Relaxed structures: NaYO2

One point defect at a time was put into NaYO2: O vacancy (6-fold site); Y vacancy (site 1 of 2); Li interstitial. The perfect cell has 32 atoms. Its lattice was held, and the atoms relaxed.

NaYO2 (C2/c), relaxed in r2SCAN:
{"group": "C2/c", "cell": {"a": 6.621, "b": 13.195, "c": 5.93, "beta": 122.96}, "sites": [["Na", "4e", 0, 0.0557, 0.75], ["Na", "4e", 0, 0.1803, 0.25], ["O", "8f", 0.2073, 0.4366, 0.7083], ["O", "8f", 0.2294, 0.3119, 0.2097], ["Y", "4e", 0, 0.3068, 0.75], ["Y", "4e", 0, 0.4327, 0.25]]}

NaYO2 (C2/c), relaxed in r2SCAN+rVV10:
{"group": "C2/c", "cell": {"a": 6.607, "b": 13.169, "c": 5.904, "beta": 123.2}, "sites": [["Na", "4e", 0, 0.0557, 0.75], ["Na", "4e", 0, 0.1803, 0.25], ["O", "8f", 0.2087, 0.4367, 0.7107], ["O", "8f", 0.2305, 0.3119, 0.2119], ["Y", "4e", 0, 0.3069, 0.75], ["Y", "4e", 0, 0.4327, 0.25]]}

A neutral O vacancy (6-fold site) in NaYO2 (C2/c), 32-atom cell, relaxed in r2SCAN:
31
Lattice="-6.6208 0 0.0138 -3.3104 6.5974 0.0069 -0.1894 0 -9.952" pbc="T T T"
O -2.655 2.477 -8.921
O -6.109 5.751 -8.927
Y -7.607 4.034 -8.751
Na -0.995 0.739 -8.718
Y -4.303 0.873 -8.705
Na -4.305 4.211 -8.684
O -5.954 2.477 -8.496
O -9.11 5.74 -8.471
O -4.409 0.838 -6.43
Na -2.603 2.365 -6.212
Y -5.866 2.529 -6.193
Y -9.269 5.736 -6.197
Na -5.916 5.884 -6.171
O -0.791 0.846 -6.004
O -4.246 4.118 -6.009
O -5.856 2.48 -3.921
O -9.337 5.778 -3.917
Na -4.209 0.723 -3.716
Y -0.902 0.907 -3.721
Y -4.204 4.057 -3.722
Na -7.521 4.228 -3.654
O -2.567 2.471 -3.507
O -5.7 5.776 -3.502
O -0.996 0.844 -1.442
O -4.169 4.117 -1.435
Na -5.813 2.376 -1.247
Y -2.525 2.542 -1.243
Y -5.804 5.717 -1.24
Na -9.129 5.864 -1.241
O -7.466 4.113 -1.06
O -4.021 0.829 -1.033

A neutral O vacancy (6-fold site) in NaYO2 (C2/c), 32-atom cell, relaxed in PBEsol:
31
Lattice="-6.5975 0 0.0029 -3.2987 6.5673 0.0014 -0.2051 0 -9.9352" pbc="T T T"
O -2.66 2.466 -8.917
O -6.11 5.723 -8.931
Y -7.593 4.015 -8.753
Na -1.007 0.738 -8.703
Y -4.301 0.866 -8.697
Na -4.304 4.19 -8.676
O -5.949 2.466 -8.48
O -9.082 5.71 -8.458
O -4.41 0.836 -6.436
Na -2.59 2.366 -6.209
Y -5.845 2.512 -6.189
Y -9.258 5.717 -6.201
Na -5.92 5.844 -6.165
O -0.79 0.844 -5.985
O -4.24 4.1 -5.997
O -5.84 2.468 -3.933
O -9.32 5.753 -3.936
Na -4.2 0.72 -3.719
Y -0.907 0.904 -3.716
Y -4.194 4.039 -3.72
Na -7.501 4.208 -3.679
O -2.565 2.46 -3.495
O -5.679 5.75 -3.496
O -1.001 0.841 -1.45
O -4.157 4.1 -1.447
Na -5.794 2.366 -1.256
Na -9.099 5.836 -1.256
Y -2.519 2.531 -1.244
Y -5.787 5.693 -1.249
O -7.442 4.094 -1.058
O -4.002 0.826 -1.028

A neutral O vacancy (6-fold site) in NaYO2 (C2/c), 32-atom cell, relaxed in r2SCAN+rVV10:
31
Lattice="-6.607 0 0.0231 -3.3035 6.5846 0.0115 -0.175 0 -9.8801" pbc="T T T"
O -2.637 2.472 -8.841
O -6.082 5.741 -8.841
Na -0.98 0.737 -8.653
Y -7.579 4.028 -8.674
Y -4.282 0.872 -8.636
Na -4.283 4.202 -8.618
O -5.929 2.472 -8.438
O -9.081 5.731 -8.41
O -4.389 0.835 -6.366
Na -2.591 2.36 -6.162
Y -5.849 2.525 -6.141
Y -9.238 5.723 -6.14
Na -5.892 5.873 -6.124
O -0.782 0.842 -5.972
O -4.23 4.111 -5.971
O -5.84 2.476 -3.874
O -9.309 5.766 -3.865
Na -4.195 0.721 -3.684
Y -0.894 0.906 -3.694
Y -4.19 4.05 -3.689
Na -7.5 4.22 -3.611
O -2.558 2.466 -3.489
O -5.684 5.766 -3.479
O -0.989 0.842 -1.418
O -4.158 4.11 -1.408
Na -5.799 2.372 -1.227
Y -2.517 2.537 -1.23
Y -5.79 5.705 -1.221
Na -9.109 5.853 -1.215
O -7.449 4.105 -1.052
O -4.012 0.827 -1.031

A neutral Y vacancy (site 1 of 2) in NaYO2 (C2/c), 32-atom cell, spin-polarized, relaxed in r2SCAN:
31
Lattice="-6.6208 0 0.0138 -3.3104 6.5974 0.0069 -0.1894 0 -9.952" pbc="T T T"
O -2.787 2.346 -8.861
O -5.937 5.869 -8.884
Y -4.304 0.697 -8.699
Na -0.993 0.909 -8.706
Na -4.304 4.178 -8.699
O -5.82 2.346 -8.538
O -9.291 5.869 -8.501
O -4.432 0.803 -6.425
Na -2.6 2.403 -6.404
Y -5.923 2.554 -6.278
Na -5.916 5.858 -6.27
Y -9.278 5.706 -6.237
O -7.587 4.142 -6.126
O -0.817 0.862 -6.019
O -4.266 4.101 -6.032
O -5.867 2.489 -3.979
O -9.349 5.766 -3.948
Na -4.209 0.723 -3.723
Y -0.899 0.917 -3.73
Y -4.209 4.035 -3.723
Na -7.519 4.249 -3.717
O -2.551 2.489 -3.468
O -5.69 5.766 -3.485
O -0.98 0.862 -1.442
O -4.152 4.101 -1.415
O -7.452 4.142 -1.307
Y -2.495 2.554 -1.169
Y -5.76 5.706 -1.196
Na -9.123 5.858 -1.163
O -3.986 0.803 -1.022
Na -5.818 2.403 -1.043

A neutral Y vacancy (site 1 of 2) in NaYO2 (C2/c), 32-atom cell, spin-polarized, relaxed in PBEsol:
31
Lattice="-6.5975 0 0.0029 -3.2987 6.5673 0.0014 -0.2051 0 -9.9352" pbc="T T T"
O -2.828 2.349 -8.871
O -5.907 5.872 -8.897
Y -4.303 0.707 -8.692
Na -1.004 0.94 -8.693
Na -4.303 4.179 -8.692
O -5.778 2.349 -8.512
O -9.296 5.872 -8.483
O -4.42 0.791 -6.421
Na -2.599 2.405 -6.398
Y -5.94 2.571 -6.273
Na -5.887 5.818 -6.27
Y -9.198 5.641 -6.229
O -7.555 4.124 -6.106
O -0.809 0.856 -6
O -4.251 4.08 -6.015
O -5.835 2.452 -3.984
O -9.34 5.738 -3.958
Na -4.2 0.715 -3.724
Y -0.902 0.905 -3.725
Y -4.2 4.002 -3.724
Na -7.499 4.204 -3.722
O -2.565 2.452 -3.464
O -5.658 5.738 -3.487
O -0.994 0.856 -1.45
O -4.15 4.08 -1.433
O -7.443 4.124 -1.339
Y -2.461 2.571 -1.175
Y -5.8 5.641 -1.216
Na -9.111 5.818 -1.175
Na -5.802 2.405 -1.05
O -3.98 0.791 -1.027

A neutral Y vacancy (site 1 of 2) in NaYO2 (C2/c), 32-atom cell, spin-polarized, relaxed in r2SCAN+rVV10:
31
Lattice="-6.607 0 0.0231 -3.3035 6.5846 0.0115 -0.175 0 -9.8801" pbc="T T T"
O -2.766 2.343 -8.775
O -5.914 5.853 -8.794
Y -4.282 0.7 -8.631
Na -0.979 0.904 -8.642
Na -4.282 4.166 -8.631
O -5.799 2.343 -8.487
O -9.258 5.853 -8.445
O -4.417 0.804 -6.361
Na -2.591 2.397 -6.338
Y -5.91 2.553 -6.233
Y -9.251 5.693 -6.182
Na -5.898 5.846 -6.211
O -7.567 4.135 -6.07
O -0.811 0.859 -5.987
O -4.252 4.094 -5.992
O -5.851 2.486 -3.933
O -9.321 5.756 -3.895
Na -4.195 0.723 -3.691
Y -0.891 0.915 -3.702
Y -4.195 4.026 -3.691
Na -7.499 4.241 -3.679
O -5.676 5.756 -3.463
O -2.539 2.486 -3.448
O -0.972 0.859 -1.418
O -4.138 4.094 -1.39
O -7.43 4.135 -1.288
Y -5.746 5.693 -1.176
Y -2.48 2.553 -1.148
Na -9.099 5.846 -1.147
O -3.973 0.804 -1.02
Na -5.799 2.397 -1.044

A neutral Li interstitial in NaYO2 (C2/c), 32-atom cell, relaxed in r2SCAN:
33
Lattice="-6.6208 0 0.0138 -3.3104 6.5974 0.0069 -0.1894 0 -9.952" pbc="T T T"
O -2.653 2.437 -8.897
O -6.082 5.726 -8.858
Y -4.312 0.829 -8.754
Na -0.984 0.709 -8.731
Y -7.606 4.019 -8.701
Na -4.29 4.181 -8.727
O -5.941 2.438 -8.585
O -9.134 5.73 -8.529
Na -2.666 2.258 -6.54
O -4.392 0.77 -6.422
O -7.621 4.019 -6.381
Y -5.833 2.495 -6.311
Y -9.241 5.687 -6.228
Na -5.918 5.816 -6.214
O -4.236 4.079 -6.06
O -0.809 0.858 -6.005
Li -7.918 3.137 -4.831
O -6.039 2.607 -3.991
O -9.287 5.729 -3.907
Na -4.147 0.751 -3.787
Y -0.833 0.801 -3.685
Y -4.243 4.029 -3.743
O -2.484 2.516 -3.588
O -5.685 5.778 -3.504
Na -7.503 4.488 -3.233
O -0.952 0.816 -1.4
O -4.145 4.085 -1.435
Na -5.803 2.37 -1.159
Y -2.497 2.523 -1.239
Y -5.744 5.704 -1.173
O -3.989 0.802 -1.092
Na -9.12 5.847 -1.124
O -7.445 4.113 -1.024

A neutral Li interstitial in NaYO2 (C2/c), 32-atom cell, relaxed in PBEsol:
33
Lattice="-6.5975 0 0.0029 -3.2987 6.5673 0.0014 -0.2051 0 -9.9352" pbc="T T T"
O -2.659 2.426 -8.896
O -6.084 5.702 -8.865
Na -0.994 0.706 -8.722
Y -4.312 0.823 -8.748
Y -7.591 4.001 -8.703
Na -4.29 4.162 -8.714
O -5.934 2.428 -8.563
O -9.107 5.699 -8.518
Na -2.672 2.243 -6.554
O -4.399 0.769 -6.439
O -7.609 4 -6.402
Y -5.826 2.485 -6.302
Y -9.221 5.663 -6.232
Na -5.91 5.787 -6.203
O -0.811 0.856 -5.978
O -4.231 4.059 -6.049
Li -7.932 3.128 -4.85
O -6.023 2.603 -4.007
O -9.265 5.701 -3.933
Na -4.133 0.75 -3.785
Y -0.831 0.801 -3.677
Y -4.231 4.011 -3.744
O -2.481 2.503 -3.564
O -5.656 5.75 -3.492
Na -7.477 4.465 -3.23
O -4.129 4.065 -1.451
O -0.956 0.815 -1.404
Na -5.781 2.359 -1.174
Y -2.49 2.511 -1.238
Y -5.72 5.679 -1.182
O -3.966 0.796 -1.081
Na -9.088 5.819 -1.135
O -7.416 4.09 -1.022

A neutral Li interstitial in NaYO2 (C2/c), 32-atom cell, relaxed in r2SCAN+rVV10:
33
Lattice="-6.607 0 0.0231 -3.3035 6.5846 0.0115 -0.175 0 -9.8801" pbc="T T T"
O -2.635 2.432 -8.821
O -6.054 5.717 -8.773
Na -0.969 0.709 -8.664
Y -4.29 0.829 -8.686
Na -4.267 4.173 -8.658
Y -7.578 4.012 -8.626
O -5.914 2.437 -8.526
O -9.105 5.721 -8.464
Na -2.653 2.255 -6.474
O -4.371 0.767 -6.358
Y -5.81 2.489 -6.26
O -7.593 4.016 -6.314
Y -9.211 5.676 -6.17
Na -5.895 5.805 -6.163
O -0.799 0.856 -5.971
O -4.218 4.071 -6.02
Li -7.879 3.124 -4.778
O -6.024 2.602 -3.942
O -9.264 5.718 -3.854
Na -4.138 0.751 -3.749
Y -0.829 0.797 -3.656
Y -4.23 4.02 -3.711
O -2.478 2.507 -3.57
O -5.671 5.765 -3.483
Na -7.484 4.486 -3.21
O -0.947 0.813 -1.379
O -4.136 4.076 -1.41
Na -5.791 2.366 -1.152
Y -2.49 2.518 -1.227
Y -5.732 5.691 -1.155
O -3.983 0.799 -1.093
Na -9.101 5.834 -1.107
O -7.429 4.105 -1.014
